Computed properties of Mg3In3SiGe (Pm)

Mg3In3SiGe was built from Mg3In3Si2 (Pm; itself made from Mg3Ge by substitution) by making a 1 + 1 superlattice of Si and Ge (010) planes (on the ordered crystal's own axes).

How was it computed?
Structure relaxed by PBE in the program GPAW. Also run on that structure: r2SCAN+D3(BJ) (VASP). Relaxed separately: the machine-learned potential PET-MAD-S 1.6.

Computing times, on virtual CPUs of a shared server
Method | k-points | One run
PBE (GPAW) | 9×6×6 | 2.4 min on 6 CPUs
r2SCAN+D3(BJ) (VASP) | 9×6×6 | not given
PET-MAD-S 1.6 | n/a | under 1 s on 1 CPU
One run is the wall time to compute the 8-atom cell from scratch, at fixed geometry with those k-points, plus any analysis of its bands, orbitals and charges, which differs between methods.

The density of states is a broadened average over interpolated bands, and can be 20% or more from the value at the Fermi level itself. The k-mesh alone can make changes of about 3% in the density of states, so its trend here is hardly resolved.

Where are the atoms?
{"space_group": "Pm (No. 6)", "abc_angstrom": [6.737, 4.296, 6.769], "angles": [90, 107.84, 90], "sites": [["Mg", "1b", 0.5795, 0.5, 0.6776], ["Mg", "1a", 0.7224, 0, 0.043], ["Mg", "1a", 0.4181, 0, 0.3125], ["Ge", "1b", 0.6848, 0.5, 0.3041], ["Si", "1a", 0.3176, 0, 0.6841], ["In", "1b", 0.2625, 0.5, 0.952], ["In", "1b", 0.108, 0.5, 0.3513], ["In", "1a", 0.9071, 0, 0.6754]]}

What does the calculation predict?
Property | PBE | PET-MAD-S 1.6 | r2SCAN+D3(BJ)
Formation energy (eV/atom) | 0.031 | 0.035 | n/a
Volume per atom (Å³) | 23.31 | 22.73 | n/a
Bulk modulus (GPa) | n/a | 35 | n/a
Density of states within 0.4 eV of E_F (states/eV per atom) | 0.37 | n/a | 0.32

It has no band gap in PBE.

What is known of its stability?
At 0 K, PET-MAD-S 1.6 finds a vibration that is very soft or unstable. In PBE it is unstable against its elements.